Relaxed structures: Rh4Ni3Ge

Films of Rh4Ni3Ge with (100) faces were cut to different thicknesses. Each has the bulk's composition, and bare surfaces. Indices refer to the conventional cell of the ordered crystal (I4/mmm). The in-plane lattice was held at the bulk's, and all atoms relaxed.

Rh4Ni3Ge (I4/mmm), spin-polarized, relaxed in r2SCAN (doubtful):
{"group": "I4/mmm", "cell": {"a": 3.855, "c": 13.7}, "sites": [["Ge", "2b", 0, 0, 0.5], ["Ni", "2a", 0, 0, 0], ["Ni", "4e", 0, 0, 0.2505], ["Rh", "8g", 0, 0.5, 0.1252]]}

The (100) surface of Rh4Ni3Ge (I4/mmm), 3.8 Å film, spin-polarized, relaxed in PBEsol:
16
Lattice="13.6582 0 0 0 3.8138 0 0 0 14.9068" pbc="T T F"
Ge 0 1.907 6.303
Ni 6.829 1.907 6.433
Rh 1.562 0 6.501
Rh 12.096 0 6.501
Rh 5.262 0 6.578
Rh 8.396 0 6.578
Ni 3.457 1.907 6.732
Ni 10.201 1.907 6.732
Ni 3.372 0 8.174
Ni 10.286 0 8.174
Rh 1.567 1.907 8.329
Rh 12.092 1.907 8.329
Rh 5.267 1.907 8.406
Rh 8.392 1.907 8.406
Ni 0 0 8.474
Ge 6.829 0 8.604

The (100) surface of Rh4Ni3Ge (I4/mmm), 3.8 Å film, spin-polarized, relaxed in r2SCAN:
16
Lattice="13.6964 0 0 0 3.8554 0 0 0 14.9068" pbc="T T F"
Ge 0 1.928 6.263
Rh 1.547 0 6.442
Rh 12.149 0 6.442
Ni 6.848 1.928 6.492
Rh 5.286 0 6.612
Rh 8.411 0 6.612
Ni 3.506 1.928 6.774
Ni 10.19 1.928 6.774
Ni 3.342 0 8.133
Ni 10.354 0 8.133
Rh 1.563 1.928 8.294
Rh 12.134 1.928 8.294
Ni 0 0 8.415
Rh 5.301 1.928 8.465
Rh 8.396 1.928 8.465
Ge 6.848 0 8.643

The (100) surface of Rh4Ni3Ge (I4/mmm), 5.7 Å film, spin-polarized, relaxed in PBEsol:
24
Lattice="13.6582 0 0 0 3.8138 0 0 0 16.8136" pbc="T T F"
Ge 0 1.907 6.288
Rh 1.608 0 6.508
Rh 12.05 0 6.508
Rh 5.126 0 6.577
Rh 8.533 0 6.577
Ni 6.829 1.907 6.565
Ni 3.384 1.907 6.715
Ni 10.275 1.907 6.715
Ni 0 0 8.407
Ni 3.319 0 8.407
Ge 6.829 0 8.407
Ni 10.339 0 8.407
Rh 1.553 1.907 8.407
Rh 5.129 1.907 8.407
Rh 8.529 1.907 8.407
Rh 12.105 1.907 8.407
Ni 3.384 1.907 10.098
Ni 10.275 1.907 10.098
Rh 5.126 0 10.237
Rh 8.533 0 10.237
Ni 6.829 1.907 10.248
Rh 1.608 0 10.306
Rh 12.05 0 10.306
Ge 0 1.907 10.525

The (100) surface of Rh4Ni3Ge (I4/mmm), 5.7 Å film, spin-polarized, relaxed in r2SCAN (doubtful):
24
Lattice="13.6964 0 0 0 3.8554 0 0 0 16.8136" pbc="T T F"
Ge 0 1.928 6.311
Ni 6.848 1.928 6.35
Rh 1.582 0 6.476
Rh 5.21 0 6.521
Rh 8.486 0 6.521
Rh 12.114 0 6.476
Ni 3.436 1.928 6.668
Ni 10.26 1.928 6.668
Ni 0 0 8.407
Ni 3.395 0 8.407
Ge 6.848 0 8.407
Ni 10.301 0 8.407
Rh 1.656 1.928 8.407
Rh 5.21 1.928 8.407
Rh 8.487 1.928 8.407
Rh 12.041 1.928 8.407
Ni 3.436 1.928 10.146
Ni 10.26 1.928 10.146
Rh 1.582 0 10.338
Rh 5.21 0 10.292
Rh 8.486 0 10.292
Rh 12.114 0 10.338
Ge 0 1.928 10.503
Ni 6.848 1.928 10.464

The (100) surface of Rh4Ni3Ge (I4/mmm), 7.6 Å film, spin-polarized, relaxed in PBEsol:
32
Lattice="13.6582 0 0 0 3.8138 0 0 0 18.7204" pbc="T T F"
Ge 0 1.907 6.393
Rh 5.06 0 6.521
Rh 8.598 0 6.521
Ni 6.829 1.907 6.51
Rh 1.57 0 6.58
Rh 12.088 0 6.58
Ni 3.346 1.907 6.673
Ni 10.312 1.907 6.673
Ge 6.829 0 8.247
Ni 3.345 0 8.403
Ni 10.314 0 8.403
Rh 5.098 1.907 8.356
Rh 8.56 1.907 8.356
Rh 1.631 1.907 8.472
Rh 12.027 1.907 8.472
Ni 0 0 8.55
Rh 5.198 0 10.248
Rh 8.46 0 10.248
Ni 6.829 1.907 10.17
Ni 3.484 1.907 10.317
Ni 10.174 1.907 10.317
Rh 1.731 0 10.364
Rh 11.927 0 10.364
Ge 0 1.907 10.474
Ni 3.483 0 12.047
Ni 10.175 0 12.047
Rh 5.259 1.907 12.14
Rh 8.399 1.907 12.14
Ni 0 0 12.21
Rh 1.769 1.907 12.199
Rh 11.889 1.907 12.199
Ge 6.829 0 12.327

The (100) surface of Rh4Ni3Ge (I4/mmm), 7.6 Å film, spin-polarized, relaxed in r2SCAN (doubtful):
32
Lattice="13.6964 0 0 0 3.8554 0 0 0 18.7204" pbc="T T F"
Ge 0 1.928 6.374
Ni 6.848 1.928 6.405
Rh 1.607 0 6.479
Rh 5.209 0 6.515
Rh 8.487 0 6.515
Rh 12.089 0 6.479
Ni 3.445 1.928 6.609
Ni 10.252 1.928 6.609
Ni 0 0 8.382
Ni 3.428 0 8.362
Ge 6.848 0 8.407
Ni 10.269 0 8.362
Rh 1.702 1.928 8.384
Rh 5.159 1.928 8.392
Rh 8.538 1.928 8.392
Rh 11.994 1.928 8.384
Rh 1.69 0 10.329
Rh 5.146 0 10.336
Rh 8.55 0 10.336
Rh 12.007 0 10.329
Ge 0 1.928 10.313
Ni 6.848 1.928 10.338
Ni 3.421 1.928 10.358
Ni 10.276 1.928 10.358
Ni 3.403 0 12.111
Ni 10.293 0 12.111
Rh 1.639 1.928 12.206
Rh 5.241 1.928 12.242
Rh 8.456 1.928 12.242
Rh 12.057 1.928 12.206
Ni 0 0 12.316
Ge 6.848 0 12.346

The (100) surface of Rh4Ni3Ge (I4/mmm), 9.5 Å film, spin-polarized, relaxed in PBEsol:
40
Lattice="13.6582 0 0 0 3.8138 0 0 0 20.6272" pbc="T T F"
Ge 0 1.907 6.364
Rh 1.588 0 6.53
Rh 12.07 0 6.53
Ni 6.829 1.907 6.549
Rh 5.165 0 6.558
Rh 8.493 0 6.558
Ni 3.421 1.907 6.65
Ni 10.237 1.907 6.65
Ni 3.37 0 8.346
Ni 10.288 0 8.346
Ge 6.829 0 8.43
Rh 1.669 1.907 8.406
Rh 5.123 1.907 8.404
Rh 8.536 1.907 8.404
Rh 11.989 1.907 8.406
Ni 0 0 8.482
Rh 1.755 0 10.314
Rh 5.093 0 10.314
Rh 8.565 0 10.314
Rh 11.903 0 10.314
Ge 0 1.907 10.314
Ni 3.445 1.907 10.314
Ni 6.829 1.907 10.314
Ni 10.213 1.907 10.314
Ni 0 0 12.145
Ge 6.829 0 12.197
Rh 1.669 1.907 12.222
Rh 5.123 1.907 12.223
Rh 8.536 1.907 12.223
Rh 11.989 1.907 12.222
Ni 3.37 0 12.282
Ni 10.288 0 12.282
Ni 3.421 1.907 13.977
Ni 10.237 1.907 13.977
Rh 1.588 0 14.097
Rh 5.165 0 14.069
Rh 8.493 0 14.069
Rh 12.07 0 14.097
Ni 6.829 1.907 14.078
Ge 0 1.907 14.263

The (100) surface of Rh4Ni3Ge (I4/mmm), 9.5 Å film, spin-polarized, relaxed in r2SCAN (doubtful):
40
Lattice="13.6964 0 0 0 3.8554 0 0 0 20.6272" pbc="T T F"
Ge 0 1.928 6.369
Ni 6.848 1.928 6.364
Rh 1.548 0 6.502
Rh 5.237 0 6.476
Rh 8.459 0 6.476
Rh 12.148 0 6.502
Ni 3.445 1.928 6.631
Ni 10.251 1.928 6.631
Ni 3.429 0 8.286
Ni 10.267 0 8.286
Ge 6.848 0 8.398
Rh 1.711 1.928 8.404
Rh 5.186 1.928 8.367
Rh 8.51 1.928 8.367
Rh 11.986 1.928 8.404
Ni 0 0 8.505
Rh 1.836 0 10.314
Rh 5.147 0 10.314
Rh 8.55 0 10.314
Rh 11.861 0 10.314
Ge 0 1.928 10.314
Ni 3.458 1.928 10.314
Ni 6.848 1.928 10.314
Ni 10.238 1.928 10.314
Ni 0 0 12.122
Ge 6.848 0 12.229
Rh 1.711 1.928 12.223
Rh 11.986 1.928 12.223
Ni 3.429 0 12.342
Ni 10.267 0 12.342
Rh 5.186 1.928 12.26
Rh 8.51 1.928 12.26
Ni 3.445 1.928 13.996
Ni 10.251 1.928 13.996
Rh 1.548 0 14.126
Rh 12.148 0 14.126
Rh 5.237 0 14.151
Rh 8.459 0 14.151
Ge 0 1.928 14.258
Ni 6.848 1.928 14.263
